Trigonal NaFeO6I from first principles

The starting structure is a calculated one, made by putting other elements into a structure from the Materials Project or the Crystallography Open Database and relaxing it with the learned potential PET-OMat.

Our DFT code relaxed the cell in r2SCAN, with our DFT code's soft PAW datasets, plane waves to 500 eV, Gaussian smearing of 0.02 eV. That geometry also served for the hybrid HSE06 (VASP).

Computing times, on virtual CPUs of a shared AMD EPYC server
Method | k-points | One run
r2SCAN (our DFT code) | 6×6×5 | 74 s on 1 CPU
r2SCAN (VASP) | 6×6×5 | not given
r2SCAN+rVV10 (our DFT code) | 6×6×5 | 71 s on 1 CPU
HISS (our DFT code) | 3×3×3 | 83 s on 1 CPU
HSE06 (VASP) | 3×3×3 | not given
PBEsol+DMFT (w2dynamics) | 8×8×6 | not given
One run is the wall time to compute the 9-atom cell from scratch, at fixed geometry with those k-points, plus any analysis of its bands, orbitals and charges, which differs between methods. Semilocal runs correct the energies, forces and stresses of HISS (our DFT code) and HSE06 (VASP) for a coarse k-mesh, and a single run's time leaves them out. DMFT's k-points and times are for primitive cells, which can have fewer atoms, and one run covers its bands and all the iterations of its loop.

Spin-orbit coupling is left out of the properties listed below, though the crystal holds I. The formation energy's elemental references include the I2 molecule. The HSE06 k-mesh is coarse, which can put its gap about 0.1 eV off. Bulk NaFeO6I was computed with parallel spins. At its relaxed geometry under PBEsol, the lower of two antiparallel starts ends within 15 meV per magnetic atom, so the true order is left open.

data_NaFeO6I
_symmetry_space_group_name_H-M 'P312'
_symmetry_Int_Tables_number 149
_cell_length_a 4.985
_cell_length_b 4.985
_cell_length_c 5.16
_cell_angle_alpha 90
_cell_angle_beta 90
_cell_angle_gamma 120
loop_
_atom_site_label
_atom_site_fract_x
_atom_site_fract_y
_atom_site_fract_z
O1 0.0026 0.6214 0.2949
Na1 0 0 0
Fe1 0.3333 0.6667 0.5
I1 0.6667 0.3333 0.5

At 0 K, PBEsol in our DFT code finds no imaginary vibration at the zone centre, though the machine-learned potential PET-OMat-S finds almost no stiffness against one strain.

Method | Band gap (eV) | Formation energy (eV/atom) | Spin moment per atom (μB) | Volume per atom (Å³)
r2SCAN | 0.73 | −1.021 | 0.22 | 12.34
HSE06 | 2.89 | n/a | 0.22 | n/a

In r2SCAN the valence edge is mainly Fe d and O p; the conduction edge is mainly Fe d. Local-orbital PBEsol+U in the program SIESTA disagrees on the spin moment per atom, giving 0.44 μB. The machine-learned potential PET-OMat-S disagrees on the volume per atom, giving 13.54 Å³. Dynamical mean-field theory (PBEsol+DMFT in w2dynamics; U = 7.2 eV and J = 0.82 eV on Fe d; a static U of 3 eV on I p and 8 eV on O p) describes the paramagnet at 600 K. Such results depend on U and J, and a gap is typically 0.6 eV off. The paramagnet is an insulator, whose states are 77% Fe d just below the gap and 72% just above. It has a gap of about 0.4 eV and unscreened d moments of up to 2.1 μB.